Relaxed structures: Zr3AlC2

In Zr3AlC2, one Zr atom in 24 (6-fold site) was replaced by Mg, La or Au. All runs used one cell of 48 atoms, in which the atoms and the lattice relaxed.

Mg substituting for Zr (6-fold site) in Zr3AlC2 (P63/mmc), 1 in 24, relaxed in r2SCAN:
{"group": "P-3m1", "cell": {"a": 6.672, "c": 19.95}, "sites": [["Al", "2c", 0, 0, 0.2499], ["Al", "6i", 0.022, 0.511, 0.2501], ["C", "2d", "1/3", "2/3", 0.0698], ["C", "2d", "1/3", "2/3", 0.4298], ["C", "6i", 0.1671, 0.3342, 0.5711], ["C", "6i", 0.1703, 0.3405, 0.9272], ["Mg", "1a", 0, 0, 0], ["Zr", "1b", 0, 0, 0.5], ["Zr", "2d", "1/3", "2/3", 0.6316], ["Zr", "2d", "1/3", "2/3", 0.8684], ["Zr", "3e", 0, 0.5, 0], ["Zr", "3f", 0, 0.5, 0.5], ["Zr", "6i", 0.1653, 0.3306, 0.1285], ["Zr", "6i", 0.167, 0.3341, 0.3701]]}

Mg substituting for Zr (6-fold site) in Zr3AlC2 (P63/mmc), 1 in 24, relaxed in PBEsol:
{"group": "P-3m1", "cell": {"a": 6.617, "c": 19.806}, "sites": [["Al", "2c", 0, 0, 0.2497], ["Al", "6i", 0.0148, 0.5074, 0.2501], ["C", "2d", "1/3", "2/3", 0.0699], ["C", "2d", "1/3", "2/3", 0.4297], ["C", "6i", 0.167, 0.334, 0.5708], ["C", "6i", 0.1702, 0.3404, 0.9274], ["Mg", "1a", 0, 0, 0], ["Zr", "1b", 0, 0, 0.5], ["Zr", "2d", "1/3", "2/3", 0.6309], ["Zr", "2d", "1/3", "2/3", 0.8689], ["Zr", "3e", 0, 0.5, 0], ["Zr", "3f", 0, 0.5, 0.5], ["Zr", "6i", 0.1653, 0.3305, 0.1284], ["Zr", "6i", 0.1669, 0.3337, 0.3702]]}

Mg substituting for Zr (6-fold site) in Zr3AlC2 (P63/mmc), 1 in 24, relaxed in HSE06:
{"group": "P-3m1", "cell": {"a": 6.646, "c": 19.907}, "sites": [["Al", "2c", 0, 0, 0.2499], ["Al", "6i", 0.0156, 0.5078, 0.2502], ["C", "2d", "1/3", "2/3", 0.07], ["C", "2d", "1/3", "2/3", 0.4297], ["C", "6i", 0.1669, 0.3339, 0.5709], ["C", "6i", 0.1702, 0.3404, 0.9273], ["Mg", "1a", 0, 0, 0], ["Zr", "1b", 0, 0, 0.5], ["Zr", "2d", "1/3", "2/3", 0.6306], ["Zr", "2d", "1/3", "2/3", 0.8691], ["Zr", "3e", 0, 0.5, 0], ["Zr", "3f", 0, 0.5, 0.5], ["Zr", "6i", 0.1652, 0.3304, 0.1281], ["Zr", "6i", 0.167, 0.3339, 0.3705]]}

La substituting for Zr (6-fold site) in Zr3AlC2 (P63/mmc), 1 in 24, relaxed in r2SCAN:
{"group": "P-3m1", "cell": {"a": 6.72, "c": 20.056}, "sites": [["Al", "2c", 0, 0, 0.2517], ["Al", "6i", 0.0268, 0.5134, 0.2526], ["C", "2d", "1/3", "2/3", 0.0706], ["C", "2d", "1/3", "2/3", 0.4305], ["C", "6i", 0.1671, 0.3343, 0.5706], ["C", "6i", 0.1742, 0.3483, 0.9222], ["La", "1a", 0, 0, 0], ["Zr", "1b", 0, 0, 0.5], ["Zr", "2d", "1/3", "2/3", 0.6307], ["Zr", "2d", "1/3", "2/3", 0.8628], ["Zr", "3e", 0, 0.5, 0], ["Zr", "3f", 0, 0.5, 0.5], ["Zr", "6i", 0.167, 0.334, 0.3714], ["Zr", "6i", 0.1685, 0.3369, 0.1322]]}

La substituting for Zr (6-fold site) in Zr3AlC2 (P63/mmc), 1 in 24, relaxed in PBEsol:
{"group": "P-3m1", "cell": {"a": 6.661, "c": 19.92}, "sites": [["Al", "2c", 0, 0, 0.2516], ["Al", "6i", 0.0196, 0.5098, 0.2526], ["C", "2d", "1/3", "2/3", 0.0705], ["C", "2d", "1/3", "2/3", 0.4304], ["C", "6i", 0.1671, 0.3341, 0.5703], ["C", "6i", 0.174, 0.3479, 0.9225], ["La", "1a", 0, 0, 0], ["Zr", "1b", 0, 0, 0.5], ["Zr", "2d", "1/3", "2/3", 0.6299], ["Zr", "2d", "1/3", "2/3", 0.8634], ["Zr", "3e", 0, 0.5, 0], ["Zr", "3f", 0, 0.5, 0.5], ["Zr", "6i", 0.1668, 0.3337, 0.3716], ["Zr", "6i", 0.1685, 0.337, 0.132]]}

La substituting for Zr (6-fold site) in Zr3AlC2 (P63/mmc), 1 in 24, relaxed in HSE06:
{"group": "P-3m1", "cell": {"a": 6.693, "c": 20.013}, "sites": [["Al", "2c", 0, 0, 0.2517], ["Al", "6i", 0.0196, 0.5098, 0.2527], ["C", "2d", "1/3", "2/3", 0.0708], ["C", "2d", "1/3", "2/3", 0.4304], ["C", "6i", 0.167, 0.334, 0.5704], ["C", "6i", 0.1739, 0.3478, 0.9225], ["La", "1a", 0, 0, 0], ["Zr", "1b", 0, 0, 0.5], ["Zr", "2d", "1/3", "2/3", 0.6297], ["Zr", "2d", "1/3", "2/3", 0.8638], ["Zr", "3e", 0, 0.5, 0], ["Zr", "3f", 0, 0.5, 0.5], ["Zr", "6i", 0.1669, 0.3338, 0.3718], ["Zr", "6i", 0.1684, 0.3367, 0.1319]]}

Au substituting for Zr (6-fold site) in Zr3AlC2 (P63/mmc), 1 in 24, relaxed in r2SCAN:
{"group": "P-3m1", "cell": {"a": 6.687, "c": 19.862}, "sites": [["Al", "2c", 0, 0, 0.2492], ["Al", "6i", 0.0282, 0.5141, 0.25], ["Au", "1a", 0, 0, 0], ["C", "2d", "1/3", "2/3", 0.069], ["C", "2d", "1/3", "2/3", 0.4299], ["C", "6i", 0.1672, 0.3344, 0.5714], ["C", "6i", 0.1746, 0.3491, 0.9247], ["Zr", "1b", 0, 0, 0.5], ["Zr", "2d", "1/3", "2/3", 0.6327], ["Zr", "2d", "1/3", "2/3", 0.8654], ["Zr", "3e", 0, 0.5, 0], ["Zr", "3f", 0, 0.5, 0.5], ["Zr", "6i", 0.165, 0.3301, 0.128], ["Zr", "6i", 0.1669, 0.3339, 0.3698]]}

Au substituting for Zr (6-fold site) in Zr3AlC2 (P63/mmc), 1 in 24, relaxed in PBEsol:
{"group": "P-3m1", "cell": {"a": 6.629, "c": 19.707}, "sites": [["Al", "2c", 0, 0, 0.2489], ["Al", "6i", 0.0207, 0.5103, 0.2499], ["Au", "1a", 0, 0, 0], ["C", "2d", "1/3", "2/3", 0.0692], ["C", "2d", "1/3", "2/3", 0.4297], ["C", "6i", 0.1671, 0.3342, 0.5712], ["C", "6i", 0.1739, 0.3479, 0.9254], ["Zr", "1b", 0, 0, 0.5], ["Zr", "2d", "1/3", "2/3", 0.632], ["Zr", "2d", "1/3", "2/3", 0.8662], ["Zr", "3e", 0, 0.5, 0], ["Zr", "3f", 0, 0.5, 0.5], ["Zr", "6i", 0.1651, 0.3302, 0.1279], ["Zr", "6i", 0.1668, 0.3336, 0.3698]]}

Au substituting for Zr (6-fold site) in Zr3AlC2 (P63/mmc), 1 in 24, relaxed in HSE06:
{"group": "P-3m1", "cell": {"a": 6.66, "c": 19.835}, "sites": [["Al", "2c", 0, 0, 0.2492], ["Al", "6i", 0.0212, 0.5106, 0.2503], ["Au", "1a", 0, 0, 0], ["C", "2d", "1/3", "2/3", 0.0691], ["C", "2d", "1/3", "2/3", 0.4298], ["C", "6i", 0.1671, 0.3342, 0.5711], ["C", "6i", 0.1745, 0.3491, 0.9247], ["Zr", "1b", 0, 0, 0.5], ["Zr", "2d", "1/3", "2/3", 0.6316], ["Zr", "2d", "1/3", "2/3", 0.8663], ["Zr", "3e", 0, 0.5, 0], ["Zr", "3f", 0, 0.5, 0.5], ["Zr", "6i", 0.1648, 0.3297, 0.1275], ["Zr", "6i", 0.1669, 0.3338, 0.3703]]}
